Relaxed structures: Cs2PSe5

One point defect at a time was put into Cs2PSe5: Se vacancy (site 5 of 5); Cs vacancy (8-fold site). The perfect cell has 32 atoms. Its lattice was held, and the atoms relaxed.

A neutral Se vacancy (site 5 of 5) in Cs2PSe5 (P-1), 32-atom cell, relaxed in r2SCAN:
31
Lattice="-6.8839 7.6016 -0.0041 -8.1167 -7.5794 0.0135 -0.2389 -6.8313 10.2994" pbc="T T T"
Se -9.736 -1.978 0.112
Cs -9.101 1.833 0.344
Cs -9.665 -5.825 0.419
Se -2.492 -1.777 0.599
P -9.464 -1.953 2.288
Se -11.257 -0.457 2.549
P -2.023 -1.844 2.732
Se -7.623 -1.041 2.973
Se -8.203 -8.628 3.283
Se -9.981 -3.755 3.367
Se -3.664 -0.271 3.526
Se -2.492 -3.781 3.599
Cs -5.734 2.924 3.716
Cs -6.266 -4.548 3.874
Se -11.854 -0.43 4.787
Se -10.808 -6.484 5.226
Se -3.418 -6.358 5.655
Cs -8.913 -2.142 6.514
Cs -9.527 -9.836 6.733
Se -12.669 -3.178 6.87
Se -5.265 -2.924 7.085
Se -7.038 1.761 7.203
Se -7.614 -5.668 7.35
Se -11.563 -6.648 7.467
Se -4.016 -6.266 7.892
P -13.245 -5.019 7.86
P -5.798 -4.755 8.098
Cs -6.288 -8.571 9.927
Se -12.989 -4.99 10.035
Cs -5.739 -0.994 10.122
Se -5.612 -4.774 10.286

A neutral Se vacancy (site 5 of 5) in Cs2PSe5 (P-1), 32-atom cell, relaxed in PBEsol:
31
Lattice="-6.769 7.5047 0.0647 -7.8643 -7.3769 -0.0493 -0.1889 -6.6094 10.0432" pbc="T T T"
Se -5.193 2.012 0.041
Se -9.534 -1.829 0.058
Cs -9.353 -5.63 0.412
Cs -8.849 1.869 0.405
Se -2.417 -1.718 0.516
P -9.222 -1.846 2.239
Se -11.013 -0.371 2.462
P -1.954 -1.778 2.653
Se -7.359 -0.957 2.907
Se -7.873 -8.359 3.152
Se -9.762 -3.644 3.336
Se -3.569 -0.189 3.388
Se -2.449 -3.709 3.546
Cs -5.637 2.937 3.692
Cs -6.117 -4.405 3.806
Se -11.613 -0.317 4.715
Se -10.448 -6.232 5.05
Se -3.246 -6.157 5.467
Cs -8.683 -1.973 6.353
Cs -9.23 -9.531 6.513
Se -12.33 -2.905 6.66
Se -5.12 -2.69 6.88
Se -6.957 1.825 7.095
Se -7.464 -5.442 7.184
Se -11.21 -6.356 7.307
Se -3.842 -6.008 7.722
P -12.896 -4.751 7.666
P -5.627 -4.531 7.894
Cs -6.097 -8.282 9.635
Se -12.599 -4.747 9.839
Cs -5.623 -0.873 9.903

A neutral Cs vacancy (8-fold site) in Cs2PSe5 (P-1), 32-atom cell, relaxed in r2SCAN:
31
Lattice="-6.8839 7.6016 -0.0041 -8.1167 -7.5794 0.0135 -0.2389 -6.8313 10.2994" pbc="T T T"
Se -2.175 -2.066 0.09
Se -9.75 -1.938 0.068
Cs -8.993 1.784 0.324
Cs -9.516 -5.835 0.456
P -9.662 -1.846 2.249
P -1.96 -2.064 2.275
Se -3.741 -0.539 2.477
Se -11.392 -0.24 2.483
Se -8.262 -8.695 2.989
Se -7.879 -0.904 3.039
Se -2.518 -3.854 3.332
Se -10.281 -3.636 3.278
Cs -5.761 2.95 3.76
Se -4.338 -0.474 4.71
Se -11.907 -0.3 4.722
Se -10.877 -6.383 5.501
Se -3.377 -6.381 5.608
Cs -8.809 -2.447 6.363
Cs -9.547 -9.814 6.544
Se -12.73 -2.943 6.949
Se -5.142 -3.125 7.012
Se -6.934 1.856 7.285
Se -7.485 -5.868 7.425
Se -11.429 -6.262 7.751
Se -3.9 -6.45 7.852
P -13.226 -4.775 7.99
P -5.674 -4.902 8.106
Cs -5.604 -0.957 9.949
Cs -6.24 -8.656 10.131
Se -12.988 -4.774 10.16
Se -5.469 -4.815 10.281

A neutral Cs vacancy (8-fold site) in Cs2PSe5 (P-1), 32-atom cell, relaxed in PBEsol:
31
Lattice="-6.769 7.5047 0.0647 -7.8643 -7.3769 -0.0493 -0.1889 -6.6094 10.0432" pbc="T T T"
Se -2.183 -1.968 0.049
Se -9.543 -1.796 0.034
Cs -8.727 1.824 0.377
Cs -9.198 -5.639 0.455
P -1.925 -2.013 2.239
P -9.424 -1.736 2.222
Se -3.703 -0.506 2.393
Se -11.172 -0.172 2.419
Se -7.946 -8.455 2.853
Se -7.646 -0.764 3.005
Se -2.498 -3.804 3.309
Se -10.019 -3.542 3.26
Cs -5.676 2.964 3.737
Se -4.312 -0.403 4.641
Se -11.639 -0.188 4.684
Se -10.536 -6.134 5.301
Se -3.139 -6.216 5.417
Cs -8.569 -2.29 6.231
Cs -9.235 -9.497 6.315
Se -12.371 -2.666 6.728
Se -4.972 -2.884 6.765
Se -7.32 -5.644 7.216
Se -6.842 1.928 7.187
Se -11.056 -5.964 7.574
Se -3.701 -6.178 7.675
P -12.855 -4.505 7.786
P -5.496 -4.672 7.866
Cs -5.5 -0.834 9.701
Cs -6.075 -8.352 9.816
Se -5.232 -4.635 10.048
Se -12.563 -4.537 9.958
